Relaxed structures: Ti4NbN5

Biaxial strain was applied to Ti4NbN5 in the (100) plane. Positive strain is tensile. Indices refer to the conventional cell of the ordered crystal (C2/m). On the cubic axes of the simpler crystal in which Ti and Nb aren't told apart, (100) is of the type {211}. The atoms and the rest of the lattice relaxed, so that the only stress is the imposed one.

Ti4NbN5 (C2/m), +0.75% biaxial strain in the (100) plane, relaxed in PBE (GPAW):
{"group": "C2/m", "cell": {"a": 10.029, "b": 3.048, "c": 7.49, "beta": 119.81}, "sites": [["N", "2d", 0, 0.5, 0.5], ["N", "4i", 0.1032, 0, 0.895], ["N", "4i", 0.2029, 0.5, 0.3049], ["Nb", "2b", 0, 0.5, 0], ["Ti", "4i", 0.1007, 0, 0.4021], ["Ti", "4i", 0.2006, 0.5, 0.7989]]}

Ti4NbN5 (C2/m), +1.5% biaxial strain in the (100) plane, relaxed in PBE (GPAW):
{"group": "C2/m", "cell": {"a": 10.0, "b": 3.071, "c": 7.546, "beta": 120.03}, "sites": [["N", "2d", 0, 0.5, 0.5], ["N", "4i", 0.1029, 0, 0.8948], ["N", "4i", 0.2028, 0.5, 0.3049], ["Nb", "2b", 0, 0.5, 0], ["Ti", "4i", 0.1008, 0, 0.4024], ["Ti", "4i", 0.2007, 0.5, 0.7992]]}

Ti4NbN5 (C2/m), +2.25% biaxial strain in the (100) plane, relaxed in PBE (GPAW):
{"group": "C2/m", "cell": {"a": 9.973, "b": 3.094, "c": 7.602, "beta": 120.26}, "sites": [["N", "2d", 0, 0.5, 0.5], ["N", "4i", 0.1027, 0, 0.8948], ["N", "4i", 0.2027, 0.5, 0.305], ["Nb", "2b", 0, 0.5, 0], ["Ti", "4i", 0.1009, 0, 0.4027], ["Ti", "4i", 0.2006, 0.5, 0.7992]]}

Ti4NbN5 (C2/m), +2.25% biaxial strain in the (100) plane, other dimensions held, relaxed in PBE (GPAW):
{"group": "C2/m", "cell": {"a": 10.117, "b": 3.094, "c": 7.602, "beta": 120.15}, "sites": [["N", "2d", 0, 0.5, 0.5], ["N", "4i", 0.1026, 0, 0.8951], ["N", "4i", 0.2028, 0.5, 0.3045], ["Nb", "2b", 0, 0.5, 0], ["Ti", "4i", 0.1009, 0, 0.4027], ["Ti", "4i", 0.2004, 0.5, 0.7993]]}
